Relaxed structures: Ga3PAsSb

Films of Ga3PAsSb with (010) faces were cut to different thicknesses. Each has the bulk's composition, and bare surfaces. Indices refer to the conventional cell of the ordered crystal (Imm2). On the tetragonal axes of the simpler crystal in which P and As aren't told apart, (010) is of the type {100}. The in-plane lattice was held at the bulk's, and all atoms relaxed.

The (010) surface of Ga3PAsSb (Imm2), 4.1 Å film, relaxed in PBEsol (VASP):
12
Lattice="4.0565 0 0 0 17.201 0 0 0 15.029" pbc="T T F"
Sb 0 1.473 5.355
Ga 2.028 2.641 6.459
As 0 7.703 6.49
P 0 12.998 7.122
Ga 0 5.467 7.337
Ga 0 17.02 7.37
Ga 2.028 8.419 7.659
Ga 2.028 14.067 7.692
P 2.028 4.398 7.907
As 2.028 16.304 8.539
Ga 0 11.242 8.57
Sb 2.028 10.074 9.674

The (010) surface of Ga3PAsSb (Imm2), 6.1 Å film, relaxed in PBEsol (VASP):
18
Lattice="4.0565 0 0 0 17.201 0 0 0 17.0579" pbc="T T F"
Sb 0 1.431 6.092
As 0 6.931 6.285
P 0 13.032 6.379
Ga 2.028 2.8 6.919
Ga 2.028 8.148 6.897
Ga 2.028 14.153 6.927
Ga 0 0.272 8.529
P 2.028 4.497 8.529
Ga 0 5.842 8.529
Sb 2.028 10.242 8.529
Ga 0 12.064 8.529
As 2.028 16.003 8.529
Ga 2.028 2.8 10.138
Ga 2.028 14.153 10.131
Ga 2.028 8.148 10.161
P 0 13.032 10.679
As 0 6.931 10.773
Sb 0 1.431 10.965

The (010) surface of Ga3PAsSb (Imm2), 8.1 Å film, relaxed in PBEsol (VASP):
24
Lattice="4.0565 0 0 0 17.201 0 0 0 19.0869" pbc="T T F"
Sb 0 1.606 6.161
As 0 6.762 6.347
P 0 13.05 6.255
Ga 2.028 8.006 6.902
Ga 2.028 14.106 6.907
Ga 2.028 2.826 7.202
Ga 0 11.776 8.237
Ga 0 0.148 8.394
Sb 2.028 10.144 8.402
As 2.028 15.926 8.511
Ga 0 5.779 8.615
P 2.028 4.478 8.837
P 0 13.078 10.25
Ga 2.028 14.379 10.471
As 0 7.325 10.576
Sb 0 1.543 10.685
Ga 2.028 8.749 10.693
Ga 2.028 3.175 10.85
Ga 0 11.426 11.885
Ga 0 5.505 12.179
Ga 0 16.606 12.185
As 2.028 15.362 12.74
P 2.028 4.45 12.832
Sb 2.028 10.207 12.926
